Hexagonal BVC2 from first principles

The starting structure is that of SiC (P6_3mc), with Si replaced by equal parts of B and V in one ordered arrangement.

GPAW relaxed the cell in PBEsol, with GPAW's PBE PAW data sets, plane waves to 500 eV, Gaussian smearing of 0.02 eV. A copy was also relaxed with the machine-learned potential PET-OMat-S, r2SCAN+rVV10 (VASP) and RPBE (our DFT code).

Computing times, on virtual CPUs of a shared Intel Xeon (Granite Rapids) server
Method | k-points | One run
PBEsol (GPAW) | 11×11×3 | not given
RPBE (our DFT code) | 11×11×3 | 25 s on 1 CPU
r2SCAN+rVV10 (VASP) | 11×11×3 | not given
HSEsol (our DFT code) | 6×6×2 | 81 s on 1 CPU
PET-OMat-S | n/a | under 1 s on 1 CPU
One run is the wall time to compute the 8-atom cell from scratch, at fixed geometry with those k-points, plus any analysis of its bands, orbitals and charges, which differs between methods.

A machine-learned potential finds that this structure, once disturbed, distorts and gains at least 229 meV per atom. The formation energy's elemental references include diamond-cubic C.

Property | PBEsol | PET-OMat-S | r2SCAN+rVV10 | RPBE
Formation energy (eV/atom) | 0.443 | 0.438 | 0.341 | 0.357
Volume per atom (Å³) | 8.78 | 9.07 | 8.98 | 9.18
Highest TO phonon at Γ (cm⁻¹) | 783 | 746 | n/a | 795

It has no band gap in PBEsol.

At 0 K, PBEsol finds it unstable, with imaginary vibration at the zone centre (down to 52i cm⁻¹). In PBEsol it is unstable against its elements.

The crystal is hexagonal (P63mc). Its primitive cell in POSCAR format:
BVC2
1.0
2.9305 0 0
-1.4653 2.5379 0
0 0 9.447
B C V
2 4 2
Direct
0.6667 0.3333 0.9463
0.3333 0.6667 0.4463
0.6667 0.3333 0.7714
0.3333 0.6667 0.2714
0 0 0.4794
0 0 0.9794
0 0 0.6789
0 0 0.1789

V has 4 C at 1.89 to 1.90 Å; B has 4 C at 1.65 to 1.72 Å.